Relaxed structures: Pd

A uniaxial stress strained pure Pd along [111]. Positive strain is tensile. The atoms and the rest of the lattice relaxed, so that the only stress is the imposed one.

Pd (Fm-3m), relaxed in optB88-vdW (VASP):
{"group": "Fm-3m", "cell": {"a": 3.937}, "sites": [["Pd", "4a", 0, 0, 0]]}

Pd (Fm-3m), relaxed in r2SCAN-L (VASP):
{"group": "Fm-3m", "cell": {"a": 3.938}, "sites": [["Pd", "4a", 0, 0, 0]]}

Pd (Fm-3m), -1.6% uniaxial strain along [111], relaxed in r2SCAN (our DFT code):
{"group": "R-3m", "cell": {"a": 2.78, "c": 6.661}, "sites": [["Pd", "3a", 0, 0, 0]]}

Pd (Fm-3m), -1.6% uniaxial strain along [111], relaxed in PBEsol (our DFT code):
{"group": "R-3m", "cell": {"a": 2.756, "c": 6.607}, "sites": [["Pd", "3a", 0, 0, 0]]}

Pd (Fm-3m), -1.6% uniaxial strain along [111], relaxed in optB88-vdW (VASP):
{"group": "R-3m", "cell": {"a": 2.8, "c": 6.711}, "sites": [["Pd", "3a", 0, 0, 0]]}

Pd (Fm-3m), -1.6% uniaxial strain along [111], relaxed in r2SCAN-L (VASP):
{"group": "R-3m", "cell": {"a": 2.801, "c": 6.713}, "sites": [["Pd", "3a", 0, 0, 0]]}

Pd (Fm-3m), -1.6% uniaxial strain along [111], relaxed in rSCAN (VASP):
{"group": "R-3m", "cell": {"a": 2.78, "c": 6.662}, "sites": [["Pd", "3a", 0, 0, 0]]}

Pd (Fm-3m), -1.6% uniaxial strain along [111], relaxed in HSE06 (our DFT code):
{"group": "R-3m", "cell": {"a": 2.779, "c": 6.656}, "sites": [["Pd", "3a", 0, 0, 0]]}

Pd (Fm-3m), -1.6% uniaxial strain along [111], relaxed in BLYP (SIESTA):
{"group": "R-3m", "cell": {"a": 2.862, "c": 6.857}, "sites": [["Pd", "3a", 0, 0, 0]]}

Pd (Fm-3m), -0.8% uniaxial strain along [111], relaxed in r2SCAN (our DFT code):
{"group": "R-3m", "cell": {"a": 2.772, "c": 6.715}, "sites": [["Pd", "3a", 0, 0, 0]]}

Pd (Fm-3m), -0.8% uniaxial strain along [111], relaxed in PBEsol (our DFT code):
{"group": "R-3m", "cell": {"a": 2.749, "c": 6.66}, "sites": [["Pd", "3a", 0, 0, 0]]}

Pd (Fm-3m), -0.8% uniaxial strain along [111], relaxed in optB88-vdW (VASP):
{"group": "R-3m", "cell": {"a": 2.792, "c": 6.765}, "sites": [["Pd", "3a", 0, 0, 0]]}

Pd (Fm-3m), -0.8% uniaxial strain along [111], relaxed in r2SCAN-L (VASP):
{"group": "R-3m", "cell": {"a": 2.793, "c": 6.767}, "sites": [["Pd", "3a", 0, 0, 0]]}

Pd (Fm-3m), -0.8% uniaxial strain along [111], relaxed in rSCAN (VASP):
{"group": "R-3m", "cell": {"a": 2.772, "c": 6.717}, "sites": [["Pd", "3a", 0, 0, 0]]}

Pd (Fm-3m), -0.8% uniaxial strain along [111], relaxed in HSE06 (our DFT code):
{"group": "R-3m", "cell": {"a": 2.77, "c": 6.71}, "sites": [["Pd", "3a", 0, 0, 0]]}

Pd (Fm-3m), -0.8% uniaxial strain along [111], relaxed in BLYP (SIESTA):
{"group": "R-3m", "cell": {"a": 2.853, "c": 6.913}, "sites": [["Pd", "3a", 0, 0, 0]]}

Pd (Fm-3m), +0.8% uniaxial strain along [111], relaxed in r2SCAN (our DFT code):
{"group": "R-3m", "cell": {"a": 2.756, "c": 6.824}, "sites": [["Pd", "3a", 0, 0, 0]]}

Pd (Fm-3m), +0.8% uniaxial strain along [111], relaxed in PBEsol (our DFT code):
{"group": "R-3m", "cell": {"a": 2.734, "c": 6.768}, "sites": [["Pd", "3a", 0, 0, 0]]}

Pd (Fm-3m), +0.8% uniaxial strain along [111], relaxed in optB88-vdW (VASP):
{"group": "R-3m", "cell": {"a": 2.777, "c": 6.874}, "sites": [["Pd", "3a", 0, 0, 0]]}

Pd (Fm-3m), +0.8% uniaxial strain along [111], relaxed in r2SCAN-L (VASP):
{"group": "R-3m", "cell": {"a": 2.778, "c": 6.876}, "sites": [["Pd", "3a", 0, 0, 0]]}

Pd (Fm-3m), +0.8% uniaxial strain along [111], relaxed in rSCAN (VASP):
{"group": "R-3m", "cell": {"a": 2.757, "c": 6.825}, "sites": [["Pd", "3a", 0, 0, 0]]}

Pd (Fm-3m), +0.8% uniaxial strain along [111], relaxed in HSE06 (our DFT code):
{"group": "R-3m", "cell": {"a": 2.754, "c": 6.818}, "sites": [["Pd", "3a", 0, 0, 0]]}

Pd (Fm-3m), +0.8% uniaxial strain along [111], relaxed in BLYP (SIESTA):
{"group": "R-3m", "cell": {"a": 2.837, "c": 7.024}, "sites": [["Pd", "3a", 0, 0, 0]]}

Pd (Fm-3m), +1.6% uniaxial strain along [111], relaxed in r2SCAN (our DFT code):
{"group": "R-3m", "cell": {"a": 2.749, "c": 6.878}, "sites": [["Pd", "3a", 0, 0, 0]]}

Pd (Fm-3m), +1.6% uniaxial strain along [111], relaxed in PBEsol (our DFT code):
{"group": "R-3m", "cell": {"a": 2.727, "c": 6.821}, "sites": [["Pd", "3a", 0, 0, 0]]}

Pd (Fm-3m), +1.6% uniaxial strain along [111], relaxed in optB88-vdW (VASP):
{"group": "R-3m", "cell": {"a": 2.77, "c": 6.929}, "sites": [["Pd", "3a", 0, 0, 0]]}

Pd (Fm-3m), +1.6% uniaxial strain along [111], relaxed in r2SCAN-L (VASP):
{"group": "R-3m", "cell": {"a": 2.771, "c": 6.931}, "sites": [["Pd", "3a", 0, 0, 0]]}

Pd (Fm-3m), +1.6% uniaxial strain along [111], relaxed in rSCAN (VASP):
{"group": "R-3m", "cell": {"a": 2.75, "c": 6.879}, "sites": [["Pd", "3a", 0, 0, 0]]}

Pd (Fm-3m), +1.6% uniaxial strain along [111], relaxed in HSE06 (our DFT code):
{"group": "R-3m", "cell": {"a": 2.746, "c": 6.873}, "sites": [["Pd", "3a", 0, 0, 0]]}

Pd (Fm-3m), +1.6% uniaxial strain along [111], relaxed in BLYP (SIESTA):
{"group": "R-3m", "cell": {"a": 2.83, "c": 7.08}, "sites": [["Pd", "3a", 0, 0, 0]]}

Pd (Fm-3m), +1.6% uniaxial strain along [111], other dimensions held, relaxed in r2SCAN (our DFT code):
{"group": "R-3m", "cell": {"a": 2.764, "c": 6.878}, "sites": [["Pd", "3a", 0, 0, 0]]}

Pd (Fm-3m), +1.6% uniaxial strain along [111], other dimensions held, relaxed in PBEsol (our DFT code):
{"group": "R-3m", "cell": {"a": 2.741, "c": 6.821}, "sites": [["Pd", "3a", 0, 0, 0]]}

Pd (Fm-3m), +1.6% uniaxial strain along [111], other dimensions held, relaxed in optB88-vdW (VASP):
{"group": "R-3m", "cell": {"a": 2.784, "c": 6.929}, "sites": [["Pd", "3a", 0, 0, 0]]}

Pd (Fm-3m), +1.6% uniaxial strain along [111], other dimensions held, relaxed in r2SCAN-L (VASP):
{"group": "R-3m", "cell": {"a": 2.785, "c": 6.931}, "sites": [["Pd", "3a", 0, 0, 0]]}

Pd (Fm-3m), +1.6% uniaxial strain along [111], other dimensions held, relaxed in rSCAN (VASP):
{"group": "R-3m", "cell": {"a": 2.764, "c": 6.879}, "sites": [["Pd", "3a", 0, 0, 0]]}

Pd (Fm-3m), +1.6% uniaxial strain along [111], other dimensions held, relaxed in HSE06 (our DFT code):
{"group": "R-3m", "cell": {"a": 2.762, "c": 6.873}, "sites": [["Pd", "3a", 0, 0, 0]]}

Pd (Fm-3m), +1.6% uniaxial strain along [111], other dimensions held, relaxed in BLYP (SIESTA):
{"group": "R-3m", "cell": {"a": 2.845, "c": 7.08}, "sites": [["Pd", "3a", 0, 0, 0]]}
